Relaxed structures: PbClBr

Films of PbClBr with (110) faces were cut to different thicknesses. Each has the bulk's composition, and bare surfaces. The in-plane lattice was held at the bulk's, and all atoms relaxed.

The (110) surface of PbClBr (Pnma), 3.9 Å film, relaxed in HSE06:
12
Lattice="9.149 0 0 0 9.5041 0 0 0 16.6921" pbc="T T F"
Br 1.871 5.599 6.573
Br 6.837 8.672 6.985
Cl 1.688 1.58 7.082
Cl 7.073 3.223 7.508
Pb 4.388 5.907 7.901
Pb 0.561 8.285 8.159
Pb 0.742 3.533 8.533
Pb 6.064 1.155 8.791
Cl 3.379 7.975 9.184
Cl 8.764 6.332 9.61
Br 3.615 3.92 9.707
Br 8.581 0.846 10.119

The (110) surface of PbClBr (Pnma), 3.9 Å film, relaxed in PBEsol:
12
Lattice="8.9413 0 0 0 9.1399 0 0 0 16.6921" pbc="T T F"
Br 1.879 5.447 6.587
Cl 1.6 1.43 7.025
Br 6.661 8.227 7.031
Cl 6.8 3.214 7.516
Pb 4.423 5.675 7.898
Pb 0.61 7.998 8.15
Pb 0.663 3.428 8.542
Pb 5.792 1.105 8.795
Cl 3.414 7.784 9.176
Br 3.553 3.657 9.661
Cl 8.615 6 9.667
Br 8.336 0.877 10.105

The (110) surface of PbClBr (Pnma), 3.9 Å film, relaxed in r2SCAN:
12
Lattice="9.0954 0 0 0 9.3099 0 0 0 16.6921" pbc="T T F"
Br 1.874 5.474 6.574
Br 6.755 8.472 6.98
Cl 1.687 1.515 7.082
Cl 7.004 3.21 7.535
Pb 4.426 5.786 7.876
Pb 0.578 8.129 8.109
Pb 0.718 3.474 8.583
Pb 5.965 1.131 8.817
Cl 3.387 7.865 9.157
Cl 8.703 6.17 9.61
Br 3.636 3.817 9.712
Br 8.517 0.819 10.118

The (110) surface of PbClBr (Pnma), 5.9 Å film, relaxed in HSE06:
18
Lattice="9.149 0 0 0 9.5041 0 0 0 18.6456" pbc="T T F"
Cl 0.398 0.948 6.581
Br 1.508 6.354 6.702
Pb 4.336 6.351 7.466
Cl 3.859 9.013 7.534
Pb 0.189 3.595 7.99
Br 3.15 3.105 8.422
Cl 6.575 4.218 8.399
Br 7.207 7.803 8.451
Pb 1.187 8.817 8.46
Pb 5.866 0.687 10.186
Br 8.995 1.701 10.194
Cl 0.478 5.286 10.247
Br 3.903 6.399 10.224
Pb 6.864 5.909 10.655
Cl 3.194 0.491 11.112
Pb 2.717 3.153 11.179
Br 5.544 3.15 11.943
Cl 6.655 8.556 12.065

The (110) surface of PbClBr (Pnma), 5.9 Å film, relaxed in PBEsol:
18
Lattice="8.9413 0 0 0 9.1399 0 0 0 18.6456" pbc="T T F"
Cl 0.374 0.877 6.691
Br 1.474 6.121 6.696
Pb 4.281 5.992 7.53
Cl 3.811 8.691 7.619
Pb 0.184 3.457 7.942
Br 3.111 2.993 8.365
Cl 6.372 3.911 8.446
Br 7.044 7.458 8.403
Pb 1.2 8.412 8.637
Pb 5.693 0.728 10.009
Br 8.79 1.682 10.242
Cl 0.52 5.229 10.199
Br 3.782 6.147 10.28
Pb 6.709 5.683 10.704
Cl 3.081 0.449 11.026
Pb 2.612 3.148 11.116
Br 5.418 3.019 11.95
Cl 6.519 8.263 11.955

The (110) surface of PbClBr (Pnma), 5.9 Å film, relaxed in r2SCAN:
18
Lattice="9.0954 0 0 0 9.3099 0 0 0 18.6456" pbc="T T F"
Cl 0.394 0.886 6.652
Br 1.51 6.233 6.676
Pb 4.34 6.16 7.474
Cl 3.862 8.845 7.568
Pb 0.175 3.509 7.958
Br 3.135 3.037 8.41
Cl 6.506 4.022 8.437
Br 7.177 7.611 8.409
Pb 1.217 8.576 8.574
Pb 5.795 0.733 10.072
Br 8.93 1.699 10.237
Cl 0.506 5.287 10.208
Br 3.877 6.273 10.236
Pb 6.836 5.801 10.687
Cl 3.15 0.465 11.078
Pb 2.671 3.15 11.172
Br 5.501 3.077 11.969
Cl 6.617 8.424 11.993

The (110) surface of PbClBr (Pnma), 7.8 Å film, relaxed in HSE06:
24
Lattice="9.149 0 0 0 9.5041 0 0 0 20.5991" pbc="T T F"
Br 1.633 6.211 6.482
Cl 0.544 0.859 6.593
Cl 3.889 8.822 7.536
Pb 0.642 3.661 7.701
Pb 4.601 6.056 7.72
Br 3.399 3.21 8.152
Pb 1.217 8.573 8.376
Cl 6.789 4.203 8.53
Br 7.171 7.751 8.678
Pb 5.525 0.868 9.73
Cl 0.747 5.275 9.955
Br 8.719 1.536 10.119
Br 4.084 6.288 10.48
Cl 2.907 0.523 10.645
Pb 7.278 5.62 10.869
Br 5.632 2.999 11.922
Cl 6.013 8.955 12.069
Pb 2.437 3.821 12.223
Br 0.255 7.962 12.447
Pb 8.202 1.303 12.879
Pb 3.012 8.413 12.898
Cl 8.914 4.07 13.063
Cl 3.11 5.611 14.006
Br 2.021 1.459 14.117

The (110) surface of PbClBr (Pnma), 7.8 Å film, relaxed in r2SCAN+rVV10:
24
Lattice="9.0025 0 0 0 9.1789 0 0 0 20.5991" pbc="T T F"
Br 1.593 6.049 6.508
Cl 0.426 0.745 6.71
Cl 3.852 8.611 7.555
Pb 0.471 3.482 7.702
Pb 4.476 5.845 7.654
Br 3.253 3.062 8.263
Cl 6.592 3.95 8.607
Br 7.101 7.498 8.624
Pb 1.176 8.218 8.599
Pb 5.477 0.925 9.609
Cl 0.663 5.147 9.913
Br 8.674 1.541 10.184
Br 3.924 6.13 10.415
Cl 2.933 0.558 10.686
Pb 7.121 5.515 10.99
Br 5.497 2.908 11.975
Pb 2.419 3.628 12
Cl 6.006 8.539 11.992
Br 0.343 7.651 12.336
Pb 8.122 1.255 12.945
Pb 3.125 8.072 12.897
Cl 8.746 4.022 13.044
Cl 3.17 5.334 13.889
Br 2.002 1.46 14.091
